Crystal record: Hf3Se5S (P31m)

Hf3Se5S was built from HfSe2 (P-3m1) by replacing 16.7% of the Se by S in an ordered pattern.

Method
We optimised the atoms and lattice with plane-wave PBE+D3(BJ) in our DFT code, keeping the symmetry. We then ran the hybrid HSE06 (our DFT code) on the result. For comparison we relaxed it with the machine-learned potential PET-OMat-S+D3(BJ).

Computing times, on virtual CPUs of a shared Intel Xeon (Granite Rapids) server
Method | k-points | One run
PBE+D3(BJ) (our DFT code) | 5×5×5 | 96 s on 1 CPU
MS2 (VASP) | 5×5×5 | not given
HSE06 (our DFT code) | 3×3×3 | 2.7 min on 2 CPUs
PET-OMat-S+D3(BJ) | n/a | under 1 s on 1 CPU
One run is the wall time to compute the 9-atom cell from scratch, at fixed geometry with those k-points, plus any analysis of its bands, orbitals and charges, which differs between methods.

The HSE06 k-mesh misses a band edge, which was reached by a step of 0.58 eV along the PBE+D3(BJ) bands. The formation energy's elemental references include the S8 molecule.

Structure
The crystal is trigonal (P31m). Its primitive cell in POSCAR format:
Hf3Se5S
1.0
0 0 6.0563
0 6.4052 0
-5.5471 -3.2026 0
S Se Hf
1 5 3
Direct
0.7632 0 0.6667
0.7339 0.3333 0.3333
0.7339 0.6667 0
0.2606 0.3351 0.0018
0.2606 0.6649 0.6667
0.2606 0 0.3315
0.9957 0 0.9966
0.9957 0.3299 0.6667
0.9957 0.6701 0.3367

Properties
Property | PBE+D3(BJ) | HSE06 | PET-OMat-S+D3(BJ)
Band gap (eV) | 0.36 | 1.06 | n/a
Formation energy (eV/atom) | −1.389 | n/a | −1.401
Volume per atom (Å³) | 23.91 | n/a | 23.89
Bulk modulus (GPa) | 36 | n/a | 40
Harmonic-mean electron mass (m_e) | 0.430 | n/a | n/a

In PBE+D3(BJ) the gap is indirect; the valence edge is mainly Se p; the conduction edge is mainly Hf d.

Stability
At 0 K, PBE+D3(BJ) finds no imaginary vibration at the zone centre.